Relaxed structures: HfMn6Sn6

Biaxial strain was applied to HfMn6Sn6 in the (0001) plane. Positive strain is tensile. Indices refer to the conventional cell of the ordered crystal (P6/mmm). The atoms and the rest of the lattice relaxed, so that the only stress is the imposed one.

HfMn6Sn6 (P6/mmm), -1.5% biaxial strain in the (0001) plane, spin-polarized, relaxed in PBE (VASP):
{"group": "P6/mmm", "cell": {"a": 5.313, "c": 9.017}, "sites": [["Hf", "1a", 0, 0, 0], ["Mn", "6i", 0, 0.5, 0.2466], ["Sn", "2c", "1/3", "2/3", 0], ["Sn", "2d", "1/3", "2/3", 0.5], ["Sn", "2e", 0, 0, 0.3271]]}

HfMn6Sn6 (P6/mmm), -0.75% biaxial strain in the (0001) plane, spin-polarized, relaxed in PBE (VASP):
{"group": "P6/mmm", "cell": {"a": 5.353, "c": 8.989}, "sites": [["Hf", "1a", 0, 0, 0], ["Mn", "6i", 0, 0.5, 0.2468], ["Sn", "2c", "1/3", "2/3", 0], ["Sn", "2d", "1/3", "2/3", 0.5], ["Sn", "2e", 0, 0, 0.3273]]}

HfMn6Sn6 (P6/mmm), +0.75% biaxial strain in the (0001) plane, spin-polarized, relaxed in PBE (VASP):
{"group": "P6/mmm", "cell": {"a": 5.434, "c": 8.935}, "sites": [["Hf", "1a", 0, 0, 0], ["Mn", "6i", 0, 0.5, 0.2473], ["Sn", "2c", "1/3", "2/3", 0], ["Sn", "2d", "1/3", "2/3", 0.5], ["Sn", "2e", 0, 0, 0.3278]]}

HfMn6Sn6 (P6/mmm), +1.5% biaxial strain in the (0001) plane, spin-polarized, relaxed in PBE (VASP):
{"group": "P6/mmm", "cell": {"a": 5.475, "c": 8.908}, "sites": [["Hf", "1a", 0, 0, 0], ["Mn", "6i", 0, 0.5, 0.2474], ["Sn", "2c", "1/3", "2/3", 0], ["Sn", "2d", "1/3", "2/3", 0.5], ["Sn", "2e", 0, 0, 0.328]]}

HfMn6Sn6 (P6/mmm), +1.5% biaxial strain in the (0001) plane, other dimensions held, spin-polarized, relaxed in PBE (VASP):
{"group": "P6/mmm", "cell": {"a": 5.475, "c": 8.961}, "sites": [["Hf", "1a", 0, 0, 0], ["Mn", "6i", 0, 0.5, 0.2474], ["Sn", "2c", "1/3", "2/3", 0], ["Sn", "2d", "1/3", "2/3", 0.5], ["Sn", "2e", 0, 0, 0.3274]]}
